Relaxed structures: Hf4ZrSe10

Biaxial strain was applied to Hf4ZrSe10 in the (0001) plane. Positive strain is tensile. The atoms and the rest of the lattice relaxed, so that the only stress is the imposed one.

Hf4ZrSe10 (P-3m1), relaxed in rev-vdW-DF2 (Quantum ESPRESSO):
{"group": "P-3m1", "cell": {"a": 3.751, "c": 30.981}, "sites": [["Hf", "2c", 0, 0, 0.2], ["Hf", "2c", 0, 0, 0.3999], ["Se", "2d", "1/3", "2/3", 0.0516], ["Se", "2d", "1/3", "2/3", 0.2509], ["Se", "2d", "1/3", "2/3", 0.4509], ["Se", "2d", "1/3", "2/3", 0.651], ["Se", "2d", "1/3", "2/3", 0.851], ["Zr", "1a", 0, 0, 0]]}

Hf4ZrSe10 (P-3m1), -0.8% biaxial strain in the (0001) plane, relaxed in r2SCAN+D3(BJ) (VASP):
{"group": "P-3m1", "cell": {"a": 3.722, "c": 31.072}, "sites": [["Hf", "2c", 0, 0, 0.1999], ["Hf", "2c", 0, 0, 0.4], ["Se", "2d", "1/3", "2/3", 0.0513], ["Se", "2d", "1/3", "2/3", 0.2502], ["Se", "2d", "1/3", "2/3", 0.4503], ["Se", "2d", "1/3", "2/3", 0.6504], ["Se", "2d", "1/3", "2/3", 0.8504], ["Zr", "1a", 0, 0, 0]]}

Hf4ZrSe10 (P-3m1), -0.8% biaxial strain in the (0001) plane, relaxed in rev-vdW-DF2 (Quantum ESPRESSO):
{"group": "P-3m1", "cell": {"a": 3.721, "c": 31.081}, "sites": [["Hf", "2c", 0, 0, 0.2], ["Hf", "2c", 0, 0, 0.4001], ["Se", "2d", "1/3", "2/3", 0.0519], ["Se", "2d", "1/3", "2/3", 0.2512], ["Se", "2d", "1/3", "2/3", 0.4513], ["Se", "2d", "1/3", "2/3", 0.6511], ["Se", "2d", "1/3", "2/3", 0.8512], ["Zr", "1a", 0, 0, 0]]}

Hf4ZrSe10 (P-3m1), -1.6% biaxial strain in the (0001) plane, relaxed in r2SCAN+D3(BJ) (VASP):
{"group": "P-3m1", "cell": {"a": 3.692, "c": 31.177}, "sites": [["Hf", "2c", 0, 0, 0.1999], ["Hf", "2c", 0, 0, 0.4], ["Se", "2d", "1/3", "2/3", 0.0516], ["Se", "2d", "1/3", "2/3", 0.2505], ["Se", "2d", "1/3", "2/3", 0.4505], ["Se", "2d", "1/3", "2/3", 0.6506], ["Se", "2d", "1/3", "2/3", 0.8506], ["Zr", "1a", 0, 0, 0]]}

Hf4ZrSe10 (P-3m1), -1.6% biaxial strain in the (0001) plane, relaxed in rev-vdW-DF2 (Quantum ESPRESSO):
{"group": "P-3m1", "cell": {"a": 3.691, "c": 31.18}, "sites": [["Hf", "2c", 0, 0, 0.1999], ["Hf", "2c", 0, 0, 0.4], ["Se", "2d", "1/3", "2/3", 0.0521], ["Se", "2d", "1/3", "2/3", 0.2513], ["Se", "2d", "1/3", "2/3", 0.4514], ["Se", "2d", "1/3", "2/3", 0.6514], ["Se", "2d", "1/3", "2/3", 0.8516], ["Zr", "1a", 0, 0, 0]]}

Hf4ZrSe10 (P-3m1), -2.4% biaxial strain in the (0001) plane, relaxed in r2SCAN+D3(BJ) (VASP):
{"group": "P-3m1", "cell": {"a": 3.662, "c": 31.277}, "sites": [["Hf", "2c", 0, 0, 0.1999], ["Hf", "2c", 0, 0, 0.3999], ["Se", "2d", "1/3", "2/3", 0.0518], ["Se", "2d", "1/3", "2/3", 0.2507], ["Se", "2d", "1/3", "2/3", 0.4507], ["Se", "2d", "1/3", "2/3", 0.6509], ["Se", "2d", "1/3", "2/3", 0.8509], ["Zr", "1a", 0, 0, 0]]}

Hf4ZrSe10 (P-3m1), -2.4% biaxial strain in the (0001) plane, relaxed in rev-vdW-DF2 (Quantum ESPRESSO):
{"group": "P-3m1", "cell": {"a": 3.661, "c": 31.276}, "sites": [["Hf", "2c", 0, 0, 0.1998], ["Hf", "2c", 0, 0, 0.3999], ["Se", "2d", "1/3", "2/3", 0.0524], ["Se", "2d", "1/3", "2/3", 0.2515], ["Se", "2d", "1/3", "2/3", 0.4516], ["Se", "2d", "1/3", "2/3", 0.6518], ["Se", "2d", "1/3", "2/3", 0.8519], ["Zr", "1a", 0, 0, 0]]}

Hf4ZrSe10 (P-3m1), -2.4% biaxial strain in the (0001) plane, other dimensions held, relaxed in r2SCAN+D3(BJ) (VASP):
{"group": "P-3m1", "cell": {"a": 3.662, "c": 30.963}, "sites": [["Hf", "2c", 0, 0, 0.2001], ["Hf", "2c", 0, 0, 0.4], ["Se", "2d", "1/3", "2/3", 0.0523], ["Se", "2d", "1/3", "2/3", 0.2513], ["Se", "2d", "1/3", "2/3", 0.4512], ["Se", "2d", "1/3", "2/3", 0.6512], ["Se", "2d", "1/3", "2/3", 0.8512], ["Zr", "1a", 0, 0, 0]]}

Hf4ZrSe10 (P-3m1), -2.4% biaxial strain in the (0001) plane, other dimensions held, relaxed in rev-vdW-DF2 (Quantum ESPRESSO):
{"group": "P-3m1", "cell": {"a": 3.661, "c": 30.98}, "sites": [["Hf", "2c", 0, 0, 0.2], ["Hf", "2c", 0, 0, 0.4], ["Se", "2d", "1/3", "2/3", 0.0529], ["Se", "2d", "1/3", "2/3", 0.2521], ["Se", "2d", "1/3", "2/3", 0.4521], ["Se", "2d", "1/3", "2/3", 0.6522], ["Se", "2d", "1/3", "2/3", 0.8522], ["Zr", "1a", 0, 0, 0]]}
